Crystal record: Hg2Pb2TeSe3 (Fmm2)

Hg2Pb2TeSe3 was modelled from HgSe (F-43m) by replacing 50% of the Hg by Pb in an ordered pattern, then replacing 25% of the Se by Te in an ordered pattern.

Structure relaxed by r2SCAN in our DFT code. Also run on that structure: the hybrid HSE06 (our DFT code). Relaxed separately: PBEsol (VASP).

Computing times, on virtual CPUs of a shared AMD EPYC server
Method | k-points | One run
r2SCAN (our DFT code) | 6×6×6 | 3.7 min on 1 CPU
r2SCAN (GPAW) | 6×6×6 | not given
PBEsol (VASP) | 6×6×6 | not given
SCAN (VASP) | 6×6×6 | not given
MGGAC (VASP) | 6×6×6 | not given
HISS+SOC (our DFT code) | 4×4×4 | 3.8 min on 12 CPUs
HSE06 (our DFT code) | 4×4×4 | 67 s on 4 CPUs
One run is the wall time to compute the 8-atom cell from scratch, at fixed geometry with those k-points, plus any analysis of its bands, orbitals and charges, which differs between methods.

A machine-learned potential finds that this structure, once disturbed, distorts and gains at least 51 meV per atom. Spin-orbit coupling is left out of the properties listed below, though the crystal holds Hg, Pb and Te.

The crystal is orthorhombic (Fmm2). Its primitive cell in JSON:
{"lattice_angstrom": [[0.0, 6.5199, -0.1209], [0.0, 0.1209, -6.5199], [-6.7669, -3.3204, 3.3204]], "species": ["Te", "Se", "Se", "Se", "Pb", "Pb", "Hg", "Hg"], "fractional": [[0.6165, 0.1164, 0.7329], [0.0982, 0.5982, 0.6965], [0.8883, 0.8883, 0.2767], [0.3883, 0.3883, 0.2767], [0.0282, 0.9859, 0.0141], [0.4859, 0.5282, 0.0141], [0.2425, 0.7425, 0.4946], [0.7521, 0.2521, 0.4946]]}

Property | r2SCAN | HSE06 | PBEsol
Band gap (eV) | 0.35 | 0.71 | 0.05
Formation energy (eV/atom) | −0.280 | n/a | −0.170
Volume per atom (Å³) | 35.94 | n/a | 35.10
Harmonic-mean electron mass (m_e) | 0.223 | n/a | n/a

In r2SCAN the gap is indirect.

At 0 K, local-orbital PBEsol in the program CP2K finds a vibration that is very soft or unstable.